Relaxed structures: Cs2WCl6

The outermost plane of Cl on both faces of a (110) film of Cs2WCl6 was replaced by F, Br or I. The film has 18 atoms in its cell. They relaxed, at the in-plane lattice that an earlier step gave it.

A (110) film of Cs2WCl6, about 7 Å thick, relaxed in PBEsol (GPAW):
18
Lattice="7.158 0 0 0 10.1229 0 0 0 19.9274" pbc="T T F"
Cl 1.887 5.061 6.603
Cl 5.271 5.061 6.603
Cs 0 2.655 8.248
Cl 3.579 2.694 8.228
W 3.579 5.061 8.226
Cl 3.579 7.429 8.228
Cs 0 7.468 8.248
Cl 1.653 0 9.975
Cl 5.505 0 9.975
Cl 1.926 5.061 9.952
Cl 5.232 5.061 9.952
W 0 0 11.701
Cl 0 2.368 11.7
Cs 3.579 2.407 11.68
Cs 3.579 7.716 11.68
Cl 0 7.755 11.7
Cl 1.692 0 13.324
Cl 5.466 0 13.324

A (110) film of Cs2WCl6, about 7 Å thick, with F for the outermost Cl, relaxed in PBEsol (GPAW):
18
Lattice="7.158 0 0 0 10.1229 0 0 0 19.7001" pbc="T T F"
F 2.087 5.061 7.099
F 5.071 5.061 7.099
Cs 0 2.831 8.147
Cs 0 7.292 8.147
Cl 3.579 2.693 8.16
Cl 3.579 7.43 8.16
W 3.579 5.061 8.331
Cl 1.629 0 9.634
Cl 5.529 0 9.634
Cl 1.95 5.061 10.067
Cl 5.208 5.061 10.067
W 0 0 11.369
Cl 0 2.369 11.54
Cl 0 7.754 11.54
Cs 3.579 2.231 11.553
Cs 3.579 7.892 11.553
F 1.492 0 12.601
F 5.666 0 12.601

A (110) film of Cs2WCl6, about 7 Å thick, with Br for the outermost Cl, relaxed in PBEsol (GPAW):
18
Lattice="7.158 0 0 0 10.1229 0 0 0 19.7001" pbc="T T F"
Br 1.805 5.061 6.276
Br 5.353 5.061 6.276
W 3.579 5.061 8.026
Cl 3.579 2.695 8.067
Cl 3.579 7.428 8.067
Cs 0 2.598 8.167
Cs 0 7.525 8.167
Cl 1.921 5.061 9.757
Cl 5.237 5.061 9.757
Cl 1.658 0 9.943
Cl 5.5 0 9.943
Cs 3.579 2.464 11.533
Cs 3.579 7.659 11.533
Cl 0 2.367 11.633
Cl 0 7.756 11.633
W 0 0 11.674
Br 1.774 0 13.424
Br 5.384 0 13.424

A (110) film of Cs2WCl6, about 7 Å thick, with I for the outermost Cl, relaxed in PBEsol (GPAW):
18
Lattice="7.158 0 0 0 10.1229 0 0 0 19.7001" pbc="T T F"
I 1.743 5.061 5.975
I 5.415 5.061 5.975
W 3.579 5.061 7.915
Cl 3.579 2.691 8.019
Cl 3.579 7.432 8.019
Cs 0 2.53 8.219
Cs 0 7.593 8.219
Cl 1.907 5.061 9.658
Cl 5.251 5.061 9.658
Cl 1.672 0 10.042
Cl 5.486 0 10.042
Cs 3.579 2.531 11.481
Cs 3.579 7.592 11.481
Cl 0 2.371 11.681
Cl 0 7.752 11.681
W 0 0 11.785
I 1.836 0 13.725
I 5.322 0 13.725
